Relaxed structures: GdMn2Sb2

Hydrostatic pressure was applied to GdMn2Sb2. The atoms and the lattice relaxed at each pressure.

GdMn2Sb2 (P-3m1), at 6 GPa, spin-polarized, relaxed in PBE (VASP):
{"group": "P-3m1", "cell": {"a": 4.186, "c": 7.138}, "sites": [["Gd", "1a", 0, 0, 0], ["Mn", "2d", "1/3", "2/3", 0.6143], ["Sb", "2d", "1/3", "2/3", 0.2548]]}
